Relaxed structures: W2VS4Te2

In W2VS4Te2, every W atom was replaced by Ti, Nb or Re. Each began in the structure of W2VS4Te2, and the atoms and the lattice relaxed within its symmetry.

W2VS4Te2 (P3m1), spin-polarized, unstable to distortion according to a learned potential, relaxed in r2SCAN+D3(BJ) (VASP):
{"group": "P3m1", "cell": {"a": 3.249, "c": 20.152}, "sites": [["S", "1a", 0, 0, 0.2313], ["S", "1a", 0, 0, 0.3837], ["S", "1b", "1/3", "2/3", 0.0788], ["S", "1b", "1/3", "2/3", 0.9265], ["Te", "1b", "1/3", "2/3", 0.5487], ["Te", "1b", "1/3", "2/3", 0.735], ["V", "1a", 0, 0, 0.6418], ["W", "1a", 0, 0, 0.0027], ["W", "1b", "1/3", "2/3", 0.3075]]}

Ti2VS4Te2 (P3m1), spin-polarized, unstable to distortion according to a learned potential, relaxed in rev-vdW-DF2 (VASP):
{"group": "P3m1", "cell": {"a": 3.386, "c": 19.317}, "sites": [["S", "1a", 0, 0, 0.2317], ["S", "1a", 0, 0, 0.3858], ["S", "1b", "1/3", "2/3", 0.0802], ["S", "1b", "1/3", "2/3", 0.9259], ["Te", "1b", "1/3", "2/3", 0.5455], ["Te", "1b", "1/3", "2/3", 0.7355], ["Ti", "1a", 0, 0, 0.0033], ["Ti", "1b", "1/3", "2/3", 0.3077], ["V", "1a", 0, 0, 0.6404]]}

Nb2VS4Te2 (P3m1), spin-polarized, unstable to distortion according to a learned potential, relaxed in rev-vdW-DF2 (VASP):
{"group": "P3m1", "cell": {"a": 3.375, "c": 19.636}, "sites": [["Nb", "1a", 0, 0, 0.0015], ["Nb", "1b", "1/3", "2/3", 0.3091], ["S", "1a", 0, 0, 0.2308], ["S", "1a", 0, 0, 0.3885], ["S", "1b", "1/3", "2/3", 0.0802], ["S", "1b", "1/3", "2/3", 0.9224], ["Te", "1b", "1/3", "2/3", 0.5473], ["Te", "1b", "1/3", "2/3", 0.7351], ["V", "1a", 0, 0, 0.6412]]}

Re2VS4Te2 (P3m1), spin-polarized, unstable to distortion according to a learned potential, relaxed in rev-vdW-DF2 (VASP):
{"group": "P3m1", "cell": {"a": 3.346, "c": 19.407}, "sites": [["Re", "1a", 0, 0, 0.0051], ["Re", "1b", "1/3", "2/3", 0.3069], ["S", "1a", 0, 0, 0.2329], ["S", "1a", 0, 0, 0.3815], ["S", "1b", "1/3", "2/3", 0.0793], ["S", "1b", "1/3", "2/3", 0.931], ["Te", "1b", "1/3", "2/3", 0.5451], ["Te", "1b", "1/3", "2/3", 0.7346], ["V", "1a", 0, 0, 0.6397]]}

Ti2VS4Te2 (P3m1), held on the lattice of W2VS4Te2, spin-polarized, relaxed in r2SCAN+D3(BJ) (VASP):
{"group": "P3m1", "cell": {"a": 3.249, "c": 20.154}, "sites": [["S", "1a", 0, 0, 0.2334], ["S", "1a", 0, 0, 0.3838], ["S", "1b", "1/3", "2/3", 0.0771], ["S", "1b", "1/3", "2/3", 0.9266], ["Te", "1b", "1/3", "2/3", 0.5474], ["Te", "1b", "1/3", "2/3", 0.7358], ["Ti", "1a", 0, 0, 0.0022], ["Ti", "1b", "1/3", "2/3", 0.308], ["V", "1a", 0, 0, 0.6417]]}

Ti2VS4Te2 (P3m1), held on the lattice of W2VS4Te2, spin-polarized, relaxed in rev-vdW-DF2 (VASP):
{"group": "P3m1", "cell": {"a": 3.25, "c": 20.175}, "sites": [["S", "1a", 0, 0, 0.2332], ["S", "1a", 0, 0, 0.3846], ["S", "1b", "1/3", "2/3", 0.0779], ["S", "1b", "1/3", "2/3", 0.9264], ["Te", "1b", "1/3", "2/3", 0.5459], ["Te", "1b", "1/3", "2/3", 0.7361], ["Ti", "1a", 0, 0, 0.0026], ["Ti", "1b", "1/3", "2/3", 0.3082], ["V", "1a", 0, 0, 0.6412]]}
